Computed properties of AlB4P5 (Fmm2)

This crystal was modelled from AlB4N5 (Fmm2; itself made from BN by substitution) by replacing N by P.

How was it computed?
Structure relaxed by PBE+D3(BJ) in the program VASP. Also run on that structure: r2SCAN (VASP).

Computing times, on virtual CPUs of a shared server
Method | k-points | One run
PBE+D3(BJ) (VASP) | 11×11×11 | 2.8 min on 12 CPUs
r2SCAN (VASP) | 11×11×11 | 28 min on 8 CPUs
One run is the wall time to compute the 10-atom cell from scratch, at fixed geometry with those k-points, plus any analysis of its bands, orbitals and charges, which differs between methods.

A machine-learned potential finds that this structure, once disturbed, distorts and gains at least 661 meV per atom. The formation energy's elemental references include orthorhombic P.

Where are the atoms?
The crystal is orthorhombic (Fmm2). Its primitive cell in fractional coordinates:
a, b, c = 3.387, 3.387, 17.296 Å; α, β, γ = 92.81°, 87.19°, 60.05°
B 0.4639 0.0679 0.6041
B 0.0679 0.4639 0.3959
B 0.8359 0.0321 0.1962
B 0.0321 0.8359 0.8038
P 0.1296 0.7354 0.6058
P 0.7354 0.1296 0.3942
P 0.5048 0.6965 0.1918
P 0.267 0.267 0
P 0.6965 0.5048 0.8082
Al 0.6005 0.6005 0

Al has 3 P at 1.96 Å; B has 3 P at 1.96 Å.

What does the calculation predict?
Property | PBE+D3(BJ) | r2SCAN
Band gap (eV) | 0.26 | 0.41
Formation energy (eV/atom) | 0.397 | n/a
Volume per atom (Å³) | 17.11 | n/a

The tight-binding model GFN1-xTB has no result, as it relaxes the crystal to another structure.

What is known of its stability?
In PBE+D3(BJ) it is unstable against its elements.